Relaxed structures: In5GaP6

One point defect at a time was put into In5GaP6: P vacancy (next to 1 Ga and 3 In); In vacancy (site 3 of 3); P interstitial. The perfect cell has 24 atoms. Its lattice was held, and the atoms relaxed.

A neutral P vacancy (next to 1 Ga and 3 In) in In5GaP6 (C222), 24-atom cell, spin-polarized, relaxed in r2SCAN:
23
Lattice="5.8303 0 5.8308 -5.8303 0 5.8308 2.9152 -8.7418 0" pbc="T T T"
P 1.539 -7.363 1.372
P 1.431 -1.259 1.459
In 0.123 -2.949 2.85
In 0.007 -8.688 2.931
In 3.201 -6.121 2.884
In 5.535 -8.274 3.155
P 1.63 -4.498 4.253
P -1.364 -1.428 4.409
P 4.313 -1.239 4.394
P -1.546 -7.356 4.461
In 5.832 -6.037 5.618
In 0.047 -5.816 5.752
In 2.941 -2.909 5.772
Ga 5.789 -0.038 5.843
In -2.95 -2.86 5.894
Ga -0.333 -0.283 6.155
P 4.457 -4.421 7.19
P 1.415 -1.388 7.221
P 1.477 -7.311 7.269
P -1.411 -4.363 7.275
In 2.976 -5.81 8.721
In -0.068 -2.81 8.78
P 1.466 -4.316 10.168

A neutral P vacancy (next to 1 Ga and 3 In) in In5GaP6 (C222), 24-atom cell, spin-polarized, relaxed in PBEsol:
23
Lattice="5.8045 0 5.8048 -5.8045 0 5.8048 2.9022 -8.7014 0" pbc="T T T"
P 1.531 -7.317 1.369
P 1.428 -1.246 1.459
In 0.125 -2.942 2.832
In 0.009 -8.646 2.918
In 3.2 -6.101 2.889
In 5.512 -8.239 3.145
P 1.628 -4.483 4.231
P -1.54 -7.32 4.443
P -1.361 -1.433 4.38
P 4.288 -1.228 4.372
In 5.793 -6.019 5.579
In 0.046 -5.785 5.727
In 2.927 -2.897 5.746
Ga 5.76 -0.034 5.82
In -2.937 -2.846 5.873
Ga -0.324 -0.273 6.114
P 4.44 -4.407 7.149
P 1.462 -7.273 7.244
P -1.407 -4.345 7.249
P 1.417 -1.383 7.19
In 2.961 -5.779 8.683
In -0.068 -2.79 8.738
P 1.453 -4.296 10.126

A neutral In vacancy (site 3 of 3) in In5GaP6 (C222), 24-atom cell, relaxed in r2SCAN:
23
Lattice="5.8303 0 5.8308 -5.8303 0 5.8308 2.9152 -8.7418 0" pbc="T T T"
P 1.52 -7.343 1.398
P 1.372 -1.298 1.357
In 0.038 -2.834 2.887
In -2.915 0 2.923
In 2.962 -5.93 2.952
P 1.486 -4.361 4.348
P -1.512 -7.325 4.442
P -1.403 -1.416 4.442
P 4.306 -7.481 4.454
P 4.439 -1.261 4.454
Ga -2.913 -8.673 5.83
In 5.796 -5.906 5.799
In 2.949 -2.836 5.799
Ga -0.002 -0.069 5.83
In 0.035 -5.862 5.863
In -2.95 -2.879 5.863
P 1.543 -7.443 7.188
P 1.395 -1.399 7.229
P -1.458 -4.371 7.33
P 4.373 -4.371 7.295
In 2.877 -5.908 8.718
In -0.047 -2.812 8.783
P 1.43 -4.381 10.179

A neutral In vacancy (site 3 of 3) in In5GaP6 (C222), 24-atom cell, relaxed in PBEsol:
23
Lattice="5.8045 0 5.8048 -5.8045 0 5.8048 2.9022 -8.7014 0" pbc="T T T"
P 1.515 -7.31 1.393
P 1.397 -1.259 1.393
In 2.97 -5.923 2.948
In 0.048 -2.83 2.874
In -2.902 0 2.912
P 1.487 -4.361 4.335
P 4.352 -7.505 4.382
P -1.511 -7.291 4.425
P -1.391 -1.41 4.425
P 4.355 -1.196 4.382
Ga -2.909 -8.66 5.801
In 5.768 -5.892 5.758
In 2.939 -2.809 5.758
Ga 0.007 -0.042 5.801
In 0.038 -5.848 5.852
In -2.941 -2.854 5.852
P 1.506 -7.442 7.198
P 4.353 -4.351 7.245
P 1.387 -1.391 7.198
P -1.451 -4.351 7.301
In 2.854 -5.871 8.678
In -0.068 -2.779 8.752
P 1.416 -4.34 10.14

A neutral P interstitial in In5GaP6 (C222), 24-atom cell, relaxed in r2SCAN:
25
Lattice="5.8303 0 5.8308 -5.8303 0 5.8308 2.9152 -8.7418 0" pbc="T T T"
P 1.44 -7.363 1.155
P 1.349 -1.313 1.38
In -0.272 -2.641 2.816
In 2.715 -5.998 2.935
In -2.796 -0.01 3.996
P 1.234 -4.363 4.172
P 4.226 -7.384 4.418
P 4.434 -1.334 4.399
P -1.598 -7.149 4.596
P -1.197 -1.606 4.981
In 2.839 -3.001 5.55
In 5.739 -5.775 5.685
Ga 3.018 -8.665 5.985
In -0.003 -5.678 5.952
In -2.973 -3.044 6.106
P 1.532 -1.399 7.082
P 1.524 -7.301 7.237
P 4.304 -4.315 7.188
P 3.535 -0.611 7.533
P -1.478 -4.439 7.578
In -0.014 -8.704 8.727
In 2.93 -5.794 8.696
In 0.07 -2.753 8.742
P 1.504 -4.301 10.188
Ga 2.918 -8.703 11.588

A neutral P interstitial in In5GaP6 (C222), 24-atom cell, relaxed in PBEsol:
25
Lattice="5.8045 0 5.8048 -5.8045 0 5.8048 2.9022 -8.7014 0" pbc="T T T"
P 1.423 -7.329 1.149
P 1.353 -1.304 1.367
In -0.282 -2.61 2.787
In 2.683 -5.981 2.931
In -2.76 -0.022 3.991
P 1.2 -4.339 4.135
P 4.212 -7.35 4.389
P 4.398 -1.325 4.403
P -1.583 -7.11 4.561
P -1.161 -1.626 4.982
In 2.8 -2.999 5.515
In 5.709 -5.742 5.649
In -0.014 -5.641 5.928
Ga 3.014 -8.613 5.964
In -2.959 -3.041 6.084
P 4.28 -4.287 7.143
P 1.533 -1.393 7.063
P 1.511 -7.261 7.197
P 3.555 -0.634 7.494
P -1.476 -4.422 7.569
In 2.919 -5.764 8.648
In -0.006 -8.665 8.684
In 0.064 -2.725 8.717
P 1.501 -4.28 10.139
Ga 2.916 -8.654 11.531
